Relaxed structures: IBr

In IBr, a fraction x of the Br atoms was replaced by F. Every composition used one cell of 8 atoms with 4 of these sites, and the atoms and the lattice relaxed.

IBr (Cmcm), relaxed in r2SCAN+D3(BJ) (our DFT code):
{"group": "Cmcm", "cell": {"a": 6.983, "b": 4.95, "c": 8.681}, "sites": [["Br", "4c", 0, 0.3313, 0.25], ["I", "4a", 0, 0, 0]]}

IBr (Cmcm), relaxed in BEEF-vdW (VASP) (doubtful: it relaxed to a cell whose proportions differ from the given one's by over 8%):
{"group": "Cmcm", "cell": {"a": 7.729, "b": 5.385, "c": 8.86}, "sites": [["Br", "4c", 0, 0.3065, 0.25], ["I", "4a", 0, 0, 0]]}

IBr (Cmcm), relaxed in HSE06+D3(BJ) (our DFT code):
{"group": "Cmcm", "cell": {"a": 6.823, "b": 4.873, "c": 8.582}, "sites": [["Br", "4c", 0, 0.3323, 0.25], ["I", "4a", 0, 0, 0]]}

IBr (Cmcm), relaxed in PBEsol+D3 (SIESTA) (doubtful: it relaxed to a cell whose proportions differ from the given one's by over 8%):
{"group": "Cmcm", "cell": {"a": 6.548, "b": 4.433, "c": 8.723}, "sites": [["Br", "4c", 0, 0.3773, 0.25], ["I", "4a", 0, 0, 0]]}

I4Br3F (Imm2), relaxed in rVV10 (our DFT code):
{"group": "Imm2", "cell": {"a": 7.11, "b": 17.351, "c": 4.5}, "sites": [["Br", "2a", 0, 0, 0.3803], ["Br", "4d", 0, 0.261, 0.659], ["F", "2b", 0, 0.5, 0.2638], ["I", "4d", 0, 0.1296, 0.023], ["I", "4d", 0, 0.3886, 0.996]]}

I4Br3F (Imm2), relaxed in HSE06+D3(BJ) (our DFT code):
{"group": "Imm2", "cell": {"a": 6.976, "b": 16.797, "c": 4.675}, "sites": [["Br", "2a", 0, 0, 0.3581], ["Br", "4d", 0, 0.2591, 0.6828], ["F", "2b", 0, 0.5, 0.2382], ["I", "4d", 0, 0.1283, 0.0229], ["I", "4d", 0, 0.3871, 0.9961]]}

I4Br3F (Imm2), relaxed in PBEsol+D3 (SIESTA) (doubtful: it relaxed to a cell whose proportions differ from the given one's by over 8%):
{"group": "Imm2", "cell": {"a": 6.697, "b": 17.04, "c": 4.225}, "sites": [["Br", "2a", 0, 0, 0.5959], ["Br", "4d", 0, 0.2607, 0.3638], ["F", "2b", 0, 0.5, 0.7156], ["I", "4d", 0, 0.1298, 0.9768], ["I", "4d", 0, 0.3889, 0.0037]]}

I2BrF (C2/m), relaxed in rVV10 (our DFT code):
{"group": "C2/m", "cell": {"a": 17.24, "b": 7.161, "c": 4.349, "beta": 103.54}, "sites": [["Br", "4i", 0.1355, 0.5, 0.0003], ["F", "4i", 0.1112, 0, 0.3642], ["I", "2a", 0, 0, 0], ["I", "2d", 0, 0.5, 0.5], ["I", "4i", 0.2314, 0, 0.2072]]}

I2BrF (C2/m), relaxed in BEEF-vdW (VASP):
{"group": "C2/m", "cell": {"a": 17.466, "b": 7.863, "c": 4.93, "beta": 106.26}, "sites": [["Br", "4i", 0.135, 0.5, 0.9594], ["F", "4i", 0.1143, 0, 0.3224], ["I", "2a", 0, 0, 0], ["I", "2d", 0, 0.5, 0.5], ["I", "4i", 0.2341, 0, 0.2038]]}

I2BrF (C2/m), relaxed in HSE06+D3(BJ) (our DFT code):
{"group": "C2/m", "cell": {"a": 16.889, "b": 7.106, "c": 4.493, "beta": 104.58}, "sites": [["Br", "4i", 0.134, 0.5, 0.975], ["F", "4i", 0.1127, 0, 0.339], ["I", "2a", 0, 0, 0], ["I", "2d", 0, 0.5, 0.5], ["I", "4i", 0.2335, 0, 0.2085]]}

I2BrF (C2/m), relaxed in PBEsol+D3 (SIESTA) (doubtful: it relaxed to a cell whose proportions differ from the given one's by over 8%):
{"group": "C2/m", "cell": {"a": 16.879, "b": 6.787, "c": 4.087, "beta": 102.79}, "sites": [["Br", "4i", 0.1357, 0.5, 0.0204], ["F", "4i", 0.1107, 0, 0.3881], ["I", "2a", 0, 0, 0], ["I", "2d", 0, 0.5, 0.5], ["I", "4i", 0.23, 0, 0.2097]]}

I4BrF3 (Imm2), relaxed in rVV10 (our DFT code):
{"group": "Imm2", "cell": {"a": 7.071, "b": 15.874, "c": 4.243}, "sites": [["Br", "2a", 0, 0, 0.3654], ["F", "2b", 0, 0.5, 0.2415], ["F", "4d", 0, 0.263, 0.7141], ["I", "4d", 0, 0.1389, 0.0083], ["I", "4d", 0, 0.3797, 0.9741]]}

I4BrF3 (Imm2), relaxed in HSE06+D3(BJ) (our DFT code):
{"group": "Imm2", "cell": {"a": 7.08, "b": 15.596, "c": 4.382}, "sites": [["Br", "2a", 0, 0, 0.3344], ["F", "2b", 0, 0.5, 0.2145], ["F", "4d", 0, 0.2621, 0.7438], ["I", "4d", 0, 0.1374, 0.0063], ["I", "4d", 0, 0.3792, 0.9754]]}

I4BrF3 (Imm2), relaxed in PBEsol+D3 (SIESTA):
{"group": "Imm2", "cell": {"a": 6.665, "b": 15.48, "c": 4.044}, "sites": [["Br", "2a", 0, 0, 0.6137], ["F", "2b", 0, 0.5, 0.7326], ["F", "4d", 0, 0.2631, 0.3098], ["I", "4d", 0, 0.1403, 0.9925], ["I", "4d", 0, 0.3802, 0.0246]]}

IF (Cmcm), relaxed in rVV10 (our DFT code):
{"group": "Cmcm", "cell": {"a": 7.12, "b": 4.035, "c": 7.624}, "sites": [["F", "4c", 0, 0.2736, 0.75], ["I", "4a", 0, 0, 0]]}

IF (Cmcm), relaxed in HSE06+D3(BJ) (our DFT code):
{"group": "Cmcm", "cell": {"a": 7.227, "b": 4.221, "c": 7.493}, "sites": [["F", "4c", 0, 0.2414, 0.25], ["I", "4a", 0, 0, 0]]}
